WNi2Zn3 (P4/mmm)

This crystal was modelled from NbNi2Zn3 (P4/mmm) by replacing Nb by W.

r2SCAN: meta-GGA DFT (our DFT code), gave the structure
HSE06: hybrid DFT (our DFT code), at the r2SCAN geometry
PBEsol: plane-wave DFT (our DFT code), relaxed for itself
HISS: hybrid DFT (our DFT code), at the r2SCAN geometry

Computing times, on virtual CPUs of a shared AMD EPYC server
Method | k-points | One run
r2SCAN (our DFT code) | 13×13×4 | 35 s on 1 CPU
r2SCAN (GPAW) | 13×13×4 | not given
PBEsol (our DFT code) | 13×13×4 | 26 s on 1 CPU
r2SCAN-L (VASP) | 13×13×4 | not given
r2SCAN+rVV10 (our DFT code) | 13×13×4 | 25 s on 1 CPU
HSE06 (our DFT code) | 11×11×3 | 36 s on 4 CPUs
HISS (our DFT code) | 11×11×3 | 36 s on 4 CPUs
One run is the wall time to compute the 6-atom cell from scratch, at fixed geometry with those k-points, plus any analysis of its bands, orbitals and charges, which differs between methods.

The properties listed below are for a state with no moment on Ni. HSE06 tends to make a metal's bands too wide and its moments too large, so a GGA is often nearer to measurement. HISS tends to make a metal's bands too wide and its moments too large, so a GGA is often nearer to measurement. HISS is a doubly range-separated hybrid on PBE, with exact exchange only at middle range. The density of states is a broadened average over interpolated bands, and can be 20% or more from the value at the Fermi level itself.

The crystal is tetragonal (P4/mmm). Its primitive cell in extended XYZ format, in Å:
6
Lattice="2.6679 0 0 0 2.6679 0 0 0 10.6435" pbc="T T T"
Ni 0 0 3.723
Ni 0 0 6.921
Zn 1.334 1.334 5.322
Zn 1.334 1.334 2.069
Zn 1.334 1.334 8.574
W 0 0 0

At 0 K, PBEsol finds no imaginary vibration at the zone centre.

Property | Method and value
Formation energy (eV/atom) | r2SCAN gives −0.043, PBEsol gives −0.064
Volume per atom (Å³) | r2SCAN gives 12.63, PBEsol gives 12.50
Bulk modulus (GPa) | PBEsol gives 186
Density of states at E_F (states/eV per atom) | r2SCAN gives 0.42, HSE06 gives 0.34, PBEsol gives 0.43, HISS gives 0.30
Shear modulus (GPa) | PBEsol gives 73
Debye temperature from elasticity (K) | PBEsol gives 371
Highest phonon at Γ (cm⁻¹) | PBEsol gives 264

It has no band gap in r2SCAN, and the states at the Fermi level are mainly Ni d and W d. It has none in HSE06 or HISS either. The machine-learned potential SevenNet-0 has no result, as it relaxes the parent to another structure.